Relaxed structures: MoRu3Ni2

Films of MoRu3Ni2 with (010) faces were cut to different thicknesses. Each has the bulk's composition, and bare surfaces. Indices refer to the conventional cell of the ordered crystal (Amm2). The in-plane lattice was held at the bulk's, and all atoms relaxed.

The (010) surface of MoRu3Ni2 (Amm2), 4.0 Å film, spin-polarized, relaxed in PBEsol:
18
Lattice="13.6113 0 0 0 4.2269 0 0 0 15.6654" pbc="T T F"
Ru 12.99 0 6.595
Ru 0.666 2.113 6.577
Ru 5.139 2.113 6.626
Ni 3.797 0 6.67
Mo 8.477 0 6.657
Ni 9.783 2.113 6.7
Mo 1.583 0 7.833
Ru 6.088 0 7.833
Ni 10.702 0 7.833
Ni 2.969 2.113 7.833
Ru 7.436 2.113 7.833
Ru 12.019 2.113 7.833
Ni 3.797 0 8.996
Mo 8.477 0 9.008
Ru 5.139 2.113 9.04
Ni 9.783 2.113 8.965
Ru 12.99 0 9.071
Ru 0.666 2.113 9.089

The (010) surface of MoRu3Ni2 (Amm2), 5.3 Å film, relaxed in PBEsol:
24
Lattice="13.6113 0 0 0 4.2269 0 0 0 16.998" pbc="T T F"
Ru 12.985 0 6.592
Ru 0.629 2.113 6.555
Ru 5.253 2.113 6.626
Ni 3.851 0 6.726
Mo 8.351 0 6.691
Ni 9.765 2.113 6.858
Ni 3.026 2.113 7.731
Mo 1.647 0 7.779
Ru 6.042 0 7.815
Ni 10.614 0 7.753
Ru 7.494 2.113 7.828
Ru 12.011 2.113 7.827
Ni 3.808 0 9.245
Mo 8.453 0 9.219
Ru 12.848 0 9.183
Ru 0.688 2.113 9.17
Ru 5.206 2.113 9.171
Ni 9.832 2.113 9.267
Ni 2.959 2.113 10.14
Mo 1.546 0 10.307
Ni 10.656 0 10.272
Ru 6.179 0 10.406
Ru 7.435 2.113 10.443
Ru 12.059 2.113 10.372

The (010) surface of MoRu3Ni2 (Amm2), 6.7 Å film, relaxed in PBEsol:
30
Lattice="13.6113 0 0 0 4.2269 0 0 0 18.3307" pbc="T T F"
Mo 8.277 0 6.61
Ru 12.836 0 6.603
Ru 0.818 2.113 6.559
Ru 5.26 2.113 6.606
Ni 3.793 0 6.731
Ni 9.788 2.113 6.806
Mo 1.532 0 7.719
Ru 6.022 0 7.828
Ni 10.605 0 7.808
Ni 3.057 2.113 7.841
Ru 7.517 2.113 7.785
Ru 12.088 2.113 7.803
Ni 3.693 0 9.165
Mo 8.493 0 9.165
Ru 12.85 0 9.165
Ru 0.818 2.113 9.165
Ru 5.22 2.113 9.165
Ni 9.911 2.113 9.165
Ru 6.022 0 10.503
Ni 10.605 0 10.522
Ni 3.057 2.113 10.49
Ru 7.517 2.113 10.546
Ru 12.088 2.113 10.528
Mo 1.532 0 10.611
Ni 9.788 2.113 11.525
Ni 3.793 0 11.6
Mo 8.277 0 11.72
Ru 12.836 0 11.728
Ru 5.26 2.113 11.725
Ru 0.818 2.113 11.772

The (010) surface of MoRu3Ni2 (Amm2), 8.0 Å film, relaxed in PBEsol:
36
Lattice="13.6113 0 0 0 4.2269 0 0 0 19.6634" pbc="T T F"
Mo 8.373 0 6.619
Ru 0.879 2.113 6.582
Ru 5.172 2.113 6.634
Ni 3.723 0 6.726
Ru 12.835 0 6.668
Ni 9.803 2.113 6.814
Ru 6.013 0 7.732
Ru 7.486 2.113 7.727
Mo 1.517 0 7.762
Ru 12.098 2.113 7.773
Ni 10.616 0 7.875
Ni 3.049 2.113 7.937
Mo 8.42 0 9.113
Ni 3.759 0 9.204
Ru 12.831 0 9.206
Ru 0.78 2.113 9.206
Ru 5.259 2.113 9.157
Ni 9.89 2.113 9.201
Ru 6.025 0 10.457
Ni 10.564 0 10.46
Ni 3.085 2.113 10.463
Ru 7.586 2.113 10.457
Ru 12.064 2.113 10.506
Mo 1.614 0 10.551
Ni 9.855 2.113 11.727
Ni 3.811 0 11.789
Mo 8.322 0 11.901
Ru 12.818 0 11.931
Ru 0.68 2.113 11.936
Ru 5.292 2.113 11.891
Ni 2.997 2.113 12.85
Ni 10.528 0 12.938
Mo 1.567 0 13.044
Ru 6.03 0 12.995
Ru 11.978 2.113 13.029
Ru 7.685 2.113 13.082
